Relaxed structures: HfZrH4

One point defect at a time was put into HfZrH4: H vacancy (next to 6 H, 3 Hf and 1 Zr); O interstitial. The perfect cell has 24 atoms. Its lattice was held, and the atoms relaxed.

HfZrH4 (Imma), relaxed in PBEsol:
{"group": "Imma", "cell": {"a": 6.408, "b": 10.198, "c": 6.413}, "sites": [["H", "8h", 0, 0.1233, 0.7528], ["H", "8h", 0, 0.1265, 0.2475], ["H", "16j", 0.2473, 0.1251, 0.0031], ["Hf", "4a", 0, 0, 0], ["Hf", "4c", 0.25, 0.25, 0.25], ["Zr", "4b", 0, 0, 0.5], ["Zr", "4d", 0.25, 0.25, 0.75]]}

A neutral H vacancy (next to 6 H, 3 Hf and 1 Zr) in HfZrH4 (Imma), 24-atom cell, relaxed in r2SCAN:
23
Lattice="3.2889 -5.5509 -0.1093 3.0348 1.9039 -5.3755 3.5679 5.8606 0.2084" pbc="T T T"
H 6.419 -1.702 -4.847
H 4.797 1.035 -4.793
H 6.553 3.975 -4.697
H 4.831 -0.82 -3.486
H 3.171 1.946 -3.395
H 6.642 2.101 -3.374
H 4.976 4.914 -3.319
Zr 6.583 -1.67 -2.774
Zr 4.939 1.103 -2.72
Hf 8.365 1.259 -2.709
Zr 6.722 4.034 -2.617
H 4.9 -2.702 -2.122
H 3.237 0.104 -2.067
H 6.71 0.265 -2.042
H 5.044 3.027 -1.952
H 3.32 -1.769 -0.746
H 1.706 1.025 -0.721
H 5.085 1.17 -0.644
H 3.458 3.916 -0.59
Hf 5.064 -2.588 -0.074
Hf 3.451 0.134 -0.021
Zr 6.822 0.291 0.03
Hf 5.203 3.081 0.073

A neutral H vacancy (next to 6 H, 3 Hf and 1 Zr) in HfZrH4 (Imma), 24-atom cell, relaxed in PBEsol:
23
Lattice="3.2661 -5.5126 -0.1085 3.0128 1.8901 -5.3366 3.5486 5.8232 0.2124" pbc="T T T"
H 6.376 -1.695 -4.808
H 4.76 1.031 -4.754
H 6.511 3.949 -4.654
H 4.8 -0.813 -3.454
H 3.154 1.935 -3.371
H 6.596 2.091 -3.342
H 4.945 4.877 -3.287
Zr 6.539 -1.657 -2.751
Zr 4.907 1.096 -2.697
Hf 8.313 1.253 -2.684
Zr 6.68 4.009 -2.592
H 4.867 -2.681 -2.107
H 3.217 0.104 -2.053
H 6.664 0.263 -2.023
H 5.011 3.007 -1.938
H 3.297 -1.757 -0.743
H 1.691 1.016 -0.716
H 5.057 1.162 -0.638
H 3.438 3.895 -0.584
Hf 5.032 -2.569 -0.071
Hf 3.43 0.135 -0.018
Zr 6.783 0.294 0.033
Hf 5.172 3.063 0.079

A neutral O interstitial in HfZrH4 (Imma), 24-atom cell, relaxed in r2SCAN:
25
Lattice="3.2889 -5.5509 -0.1093 3.0348 1.9039 -5.3755 3.5679 5.8606 0.2084" pbc="T T T"
Hf 8.114 4.93 -5.223
H 6.327 -1.774 -4.768
H 4.694 0.966 -4.736
H 8.082 1.072 -4.631
H 6.409 3.916 -4.602
H 4.727 -0.894 -3.432
H 6.542 2.025 -3.376
H 3.068 1.858 -3.347
H 4.894 4.846 -3.259
Zr 6.483 -1.749 -2.743
Zr 4.814 1.013 -2.689
Hf 8.253 1.204 -2.589
Zr 6.632 3.935 -2.541
H 4.904 -2.728 -2.08
H 3.121 0.02 -2.019
H 6.638 0.144 -2.028
H 4.922 3.004 -1.939
H 3.36 -3.654 -1.603
H 3.209 -1.818 -0.657
H 1.624 0.911 -0.636
O 4.998 1.105 -0.604
H 3.34 3.818 -0.556
Hf 4.971 -2.696 -0.025
Hf 3.315 0.067 0.018
Zr 6.757 0.197 0.09

A neutral O interstitial in HfZrH4 (Imma), 24-atom cell, relaxed in PBEsol:
25
Lattice="3.2661 -5.5126 -0.1085 3.0128 1.8901 -5.3366 3.5486 5.8232 0.2124" pbc="T T T"
H 6.283 -1.766 -4.728
H 4.659 0.962 -4.699
H 8.032 1.064 -4.597
H 6.368 3.891 -4.564
H 4.697 -0.889 -3.401
H 3.05 1.851 -3.322
H 6.504 2.018 -3.328
H 4.861 4.809 -3.234
Zr 6.441 -1.735 -2.722
Zr 4.787 1.008 -2.667
Hf 8.206 1.191 -2.571
Zr 6.588 3.916 -2.522
H 4.858 -2.711 -2.078
H 3.102 0.016 -2.008
H 6.592 0.146 -2.008
H 4.893 2.982 -1.924
H 3.348 -3.617 -1.537
H 3.187 -1.801 -0.66
H 1.611 0.899 -0.634
O 4.97 1.097 -0.6
H 3.316 3.796 -0.555
Hf 4.93 -2.683 -0.033
Hf 3.295 0.068 0.022
Zr 6.716 0.202 0.09
Hf 5.051 3.008 0.15
